Fe3Pt2Ni5 (P3m1)

Fe3Pt2Ni5 was derived from Fe3Co2Ni5 (P3m1; itself made from Ni by substitution) by replacing Co by Pt.

PBEsol: plane-wave DFT (VASP), gave the structure
MACE-MPA-0: machine-learned potential, relaxed for itself
r2SCAN: meta-GGA DFT (VASP), at the PBEsol geometry
MVS: meta-GGA DFT (VASP), at the PBEsol geometry

Computing times, on virtual CPUs of a shared Intel Xeon server
Method | k-points | One run
PBEsol (VASP) | 15×15×2 | 4.6 min on 8 CPUs
r2SCAN (VASP) | 15×15×2 | 12 min on 8 CPUs
MVS (VASP) | 15×15×2 | 15 min on 8 CPUs
MACE-MPA-0 | n/a | under 1 s on 1 CPU
One run is the wall time to compute the 10-atom cell from scratch, at fixed geometry with those k-points, plus any analysis of its bands, orbitals and charges, which differs between methods.

MVS is the meta-GGA “made very simple”, a forerunner of SCAN. The density of states is a broadened average over interpolated bands, and can be 20% or more from the value at the Fermi level itself. The spins were started parallel, and another order may lie lower.

data_Fe3Pt2Ni5
_symmetry_space_group_name_H-M 'P3m1'
_symmetry_Int_Tables_number 156
_cell_length_a 2.585
_cell_length_b 2.585
_cell_length_c 20.536
_cell_angle_alpha 90
_cell_angle_beta 90
_cell_angle_gamma 120
loop_
_atom_site_label
_atom_site_fract_x
_atom_site_fract_y
_atom_site_fract_z
Fe1 0 0 0.443
Fe2 0 0 0.6594
Fe3 0 0 0.8522
Pt1 0.3333 0.6667 0.1477
Pt2 0.3333 0.6667 0.5514
Ni1 0 0 0.0416
Ni2 0 0 0.2538
Ni3 0.3333 0.6667 0.3487
Ni4 0.3333 0.6667 0.7553
Ni5 0.3333 0.6667 0.9468

At 0 K, MACE-MPA-0 finds no imaginary vibration at the zone centre. In PBEsol it is unstable against its elements.

Property | Method and value
Formation energy (eV/atom) | PBEsol gives 0.039, MACE-MPA-0 gives 0.023
Spin moment per atom (μB) | PBEsol gives 1.17, r2SCAN gives 1.26, MVS gives 1.29
Volume per atom (Å³) | PBEsol gives 11.89, MACE-MPA-0 gives 12.63
Bulk modulus (GPa) | MACE-MPA-0 gives 191
Density of states at E_F (states/eV per atom) | PBEsol gives 1.16, r2SCAN gives 1.00, MVS gives 1.18

It has no band gap in PBEsol, and the states at the Fermi level are mainly Ni d and Fe d.